Relaxed structures: MgBr2

One point defect at a time was put into strained MgBr2: Mg vacancy; Li interstitial. The perfect cell has 27 atoms. Its lattice was held, and the atoms relaxed.

A neutral Mg vacancy in MgBr2 (P-3m1), under -0.5% of biaxial strain in the (0001) plane, 27-atom cell, spin-polarized, relaxed in PBE+D3(BJ) (VASP):
{"group": "R-3m", "cell": {"a": 11.385, "c": 18.899}, "sites": [["Br", "18h", 0.1068, 0.5534, 0.5854], ["Br", "18h", 0.1108, 0.2216, 0.5861], ["Br", "18h", 0.1111, 0.2222, 0.2531], ["Mg", "6c", 0, 0, 0.3334], ["Mg", "18f", 0, 0.3311, 0]]}

A neutral Li interstitial in MgBr2 (P-3m1), under -0.5% of biaxial strain in the (0001) plane, 27-atom cell, relaxed in PBE+D3(BJ) (VASP):
{"group": "R-3m", "cell": {"a": 11.385, "c": 18.899}, "sites": [["Br", "18h", 0.1081, 0.554, 0.4172], ["Br", "18h", 0.1089, 0.2178, 0.0852], ["Br", "18h", 0.1099, 0.555, 0.0863], ["Li", "3a", 0, 0, 0], ["Mg", "3b", 0, 0, 0.5], ["Mg", "6c", 0, 0, 0.1758], ["Mg", "18g", 0, 0.334, 0.5]]}
